Relaxed structures: Au3CuIn2Sn6

Films of Au3CuIn2Sn6 with (10-10) faces were cut to different thicknesses. Each has the bulk's composition, and bare surfaces. Indices refer to the conventional cell of the ordered crystal (P-3m1). The in-plane lattice was held at the bulk's, and all atoms relaxed.

Au3CuIn2Sn6 (P-3m1), relaxed in PBEsol:
{"group": "P-3m1", "cell": {"a": 4.406, "c": 16.958}, "sites": [["Au", "1b", 0, 0, 0.5], ["Au", "2c", 0, 0, 0.3353], ["Cu", "1a", 0, 0, 0], ["In", "2c", 0, 0, 0.1638], ["Sn", "2d", "1/3", "2/3", 0.0588], ["Sn", "2d", "1/3", "2/3", 0.4175], ["Sn", "2d", "1/3", "2/3", 0.7321]]}

Au3CuIn2Sn6 (P-3m1), relaxed in r2SCAN+D3(BJ):
{"group": "P-3m1", "cell": {"a": 4.4, "c": 17.012}, "sites": [["Au", "1b", 0, 0, 0.5], ["Au", "2c", 0, 0, 0.3348], ["Cu", "1a", 0, 0, 0], ["In", "2c", 0, 0, 0.1636], ["Sn", "2d", "1/3", "2/3", 0.0587], ["Sn", "2d", "1/3", "2/3", 0.4165], ["Sn", "2d", "1/3", "2/3", 0.7329]]}

The (10-10) surface of Au3CuIn2Sn6 (P-3m1), 3.8 Å film, relaxed in r2SCAN:
12
Lattice="4.4227 0 0 0 17.1942 0 0 0 15.544" pbc="T T F"
Sn 0 12.708 6.498
Sn 0 1.1 6.695
Sn 0 7.078 6.935
In 2.211 14.441 7.626
Au 2.211 11.516 7.681
Cu 2.211 0 7.772
Au 2.211 8.597 7.772
In 2.211 2.753 7.918
Au 2.211 5.678 7.863
Sn 0 10.116 8.609
Sn 0 16.094 8.849
Sn 0 4.486 9.046

The (10-10) surface of Au3CuIn2Sn6 (P-3m1), 3.8 Å film, relaxed in PBEsol:
12
Lattice="4.4065 0 0 0 16.9579 0 0 0 15.544" pbc="T T F"
Sn 0 12.543 6.492
Sn 0 1.066 6.669
Sn 0 6.987 6.946
Au 2.203 11.341 7.645
In 2.203 14.246 7.652
Cu 2.203 0 7.772
Au 2.203 8.479 7.772
In 2.203 2.712 7.892
Au 2.203 5.617 7.899
Sn 0 9.971 8.598
Sn 0 15.892 8.875
Sn 0 4.415 9.052

The (10-10) surface of Au3CuIn2Sn6 (P-3m1), 3.8 Å film, relaxed in r2SCAN+D3(BJ):
12
Lattice="4.3996 0 0 0 17.0153 0 0 0 15.544" pbc="T T F"
Sn 0 12.559 6.478
Sn 0 1.076 6.665
Sn 0 7.009 6.86
In 2.2 14.301 7.611
Au 2.2 11.396 7.699
Cu 2.2 0 7.772
Au 2.2 5.62 7.845
Au 2.2 8.508 7.772
In 2.2 2.714 7.933
Sn 0 10.006 8.684
Sn 0 15.94 8.879
Sn 0 4.457 9.066

The (10-10) surface of Au3CuIn2Sn6 (P-3m1), 7.6 Å film, relaxed in r2SCAN:
24
Lattice="4.4227 0 0 0 17.1942 0 0 0 19.36" pbc="T T F"
In 2.211 15.459 6.079
Sn 0 0.636 6.403
Sn 0 13.29 7.077
In 2.211 2.648 7.431
Sn 0 6.698 7.587
Au 2.211 11.638 7.798
Cu 2.211 0.096 8.094
Au 2.211 8.346 8.316
Sn 0 10.071 8.474
Au 2.211 5.221 8.618
Sn 0 15.951 8.838
Sn 0 3.651 9.588
Sn 2.211 13.543 9.772
Sn 2.211 1.243 10.522
Au 0 11.973 10.742
Sn 2.211 7.123 10.886
Au 0 8.849 11.044
Cu 0 17.099 11.266
Au 0 5.556 11.562
Sn 2.211 10.496 11.773
In 0 14.546 11.929
Sn 2.211 3.904 12.283
Sn 2.211 16.558 12.957
In 0 1.736 13.281

The (10-10) surface of Au3CuIn2Sn6 (P-3m1), 7.6 Å film, relaxed in PBEsol:
24
Lattice="4.4065 0 0 0 16.9579 0 0 0 19.36" pbc="T T F"
In 2.203 15.284 6.24
Sn 0 0.908 6.393
Sn 0 13.147 7.166
In 2.203 2.945 7.373
Sn 0 9.852 7.84
Cu 2.203 0.358 8.025
Sn 0 6.487 8.191
Au 2.203 11.558 8.197
Au 2.203 8.166 8.815
Sn 0 15.963 8.773
Au 2.203 5.055 9.206
Sn 0 3.054 9.656
Sn 2.203 13.904 9.704
Au 0 11.903 10.154
Au 0 8.792 10.545
Sn 2.203 0.995 10.587
Au 0 5.4 11.163
Sn 2.203 10.47 11.169
Cu 0 16.6 11.335
Sn 2.203 7.106 11.52
In 0 14.013 11.987
Sn 2.203 3.811 12.194
Sn 2.203 16.05 12.967
In 0 1.674 13.12

The (10-10) surface of Au3CuIn2Sn6 (P-3m1), 7.6 Å film, relaxed in r2SCAN+D3(BJ):
24
Lattice="4.3996 0 0 0 17.0153 0 0 0 19.36" pbc="T T F"
In 2.2 15.314 6.068
Sn 0 0.668 6.406
Sn 0 13.166 7.057
In 2.2 2.641 7.412
Sn 0 6.631 7.555
Au 2.2 11.531 7.786
Cu 2.2 0.098 8.105
Au 2.2 8.265 8.304
Sn 0 9.978 8.489
Au 2.2 5.18 8.612
Sn 0 15.78 8.834
Sn 0 3.592 9.581
Sn 2.2 13.423 9.779
Sn 2.2 1.235 10.526
Au 0 11.836 10.748
Sn 2.2 7.038 10.871
Au 0 8.75 11.056
Cu 0 16.917 11.255
Au 0 5.484 11.574
Sn 2.2 10.385 11.805
In 0 14.374 11.948
Sn 2.2 3.849 12.303
Sn 2.2 16.347 12.954
In 0 1.701 13.292

The (10-10) surface of Au3CuIn2Sn6 (P-3m1), 11.4 Å film, relaxed in r2SCAN:
36
Lattice="4.4227 0 0 0 17.1942 0 0 0 23.176" pbc="T T F"
Sn 0 1.034 6.512
Sn 0 12.47 6.73
Sn 0 6.91 6.83
In 2.211 14.528 7.391
In 2.211 2.812 7.622
Au 2.211 11.151 7.826
Cu 2.211 0.137 7.898
Au 2.211 5.559 8.02
Au 2.211 8.333 7.979
Sn 0 9.756 8.945
Sn 0 16.247 8.886
Sn 0 4.444 9.193
Sn 2.211 12.781 10.057
Sn 2.211 1.038 10.415
Sn 2.211 7.006 10.586
Au 0 11.516 11.313
In 0 14.436 11.431
Cu 0 0 11.588
Au 0 8.597 11.588
In 0 2.758 11.745
Au 0 5.678 11.863
Sn 2.211 10.188 12.59
Sn 2.211 16.157 12.761
Sn 2.211 4.414 13.119
Sn 0 12.75 13.983
Sn 0 7.438 14.231
Sn 0 0.947 14.29
Au 2.211 8.862 15.197
Au 2.211 11.635 15.156
Cu 2.211 17.058 15.279
Au 2.211 6.043 15.35
In 2.211 14.382 15.554
In 2.211 2.666 15.785
Sn 0 10.285 16.346
Sn 0 4.724 16.446
Sn 0 16.161 16.664

The (10-10) surface of Au3CuIn2Sn6 (P-3m1), 11.4 Å film, relaxed in PBEsol:
36
Lattice="4.4065 0 0 0 16.9579 0 0 0 23.176" pbc="T T F"
Sn 0 0.95 6.63
Sn 0 6.855 6.844
Sn 0 12.316 6.773
In 2.203 14.342 7.29
In 2.203 2.758 7.64
Au 2.203 11.015 7.843
Cu 2.203 0.061 7.92
Au 2.203 5.489 7.995
Au 2.203 8.241 7.989
Sn 0 9.648 8.979
Sn 0 15.892 8.964
Sn 0 4.407 9.193
Sn 2.203 12.648 10.058
Sn 2.203 1.017 10.387
Sn 2.203 6.913 10.568
Au 0 11.356 11.315
In 0 14.221 11.519
Cu 0 0 11.588
Au 0 8.479 11.588
In 0 2.737 11.657
Au 0 5.602 11.861
Sn 2.203 10.045 12.608
Sn 2.203 15.94 12.789
Sn 2.203 4.31 13.118
Sn 0 12.551 13.983
Sn 0 1.066 14.212
Sn 0 7.31 14.197
Au 2.203 8.717 15.187
Au 2.203 11.469 15.181
Au 2.203 5.943 15.333
Cu 2.203 16.897 15.256
In 2.203 14.2 15.536
In 2.203 2.616 15.886
Sn 0 10.103 16.332
Sn 0 4.642 16.403
Sn 0 16.008 16.546

The (10-10) surface of Au3CuIn2Sn6 (P-3m1), 11.4 Å film, relaxed in r2SCAN+D3(BJ):
36
Lattice="4.3996 0 0 0 17.0153 0 0 0 23.176" pbc="T T F"
Sn 0 0.994 6.494
Sn 0 12.368 6.65
Sn 0 6.875 6.835
In 2.2 14.357 7.392
In 2.2 2.772 7.612
Au 2.2 11.105 7.825
Cu 2.2 0.11 7.907
Au 2.2 5.515 8.014
Au 2.2 8.29 8.002
Sn 0 16.045 8.89
Sn 0 9.719 8.964
Sn 0 4.388 9.179
Sn 2.2 12.665 10.092
Sn 2.2 1.032 10.408
Sn 2.2 6.943 10.57
Au 0 11.402 11.343
In 0 14.293 11.456
Cu 0 0 11.588
Au 0 8.508 11.588
In 0 2.722 11.72
Au 0 5.613 11.833
Sn 2.2 10.072 12.606
Sn 2.2 15.984 12.768
Sn 2.2 4.35 13.084
Sn 0 12.627 13.998
Sn 0 7.297 14.212
Sn 0 0.97 14.286
Au 2.2 8.725 15.174
Au 2.2 11.5 15.162
Cu 2.2 16.905 15.269
Au 2.2 5.911 15.351
In 2.2 14.243 15.564
In 2.2 2.659 15.784
Sn 0 10.141 16.341
Sn 0 4.647 16.526
Sn 0 16.021 16.682
